Relaxed structures: NaTaO3

In NaTaO3 at 8 GPa, every Ta atom was replaced by Nb or Sb. Each began in the structure of NaTaO3, and the atoms and the lattice relaxed at 8 GPa within its symmetry.

NaNbO3 (P4/mbm), at 8 GPa, relaxed in LDA:
{"group": "P4/mbm", "cell": {"a": 5.299, "c": 3.894}, "sites": [["Na", "2c", 0, 0.5, 0.5], ["Nb", "2a", 0, 0, 0], ["O", "2b", 0, 0, 0.5], ["O", "4g", 0.1802, 0.3198, 0]]}

NaSbO3 (P4/mbm), at 8 GPa, relaxed in LDA:
{"group": "P4/mbm", "cell": {"a": 5.27, "c": 3.882}, "sites": [["Na", "2c", 0, 0.5, 0.5], ["O", "2b", 0, 0, 0.5], ["O", "4g", 0.1777, 0.3223, 0], ["Sb", "2a", 0, 0, 0]]}
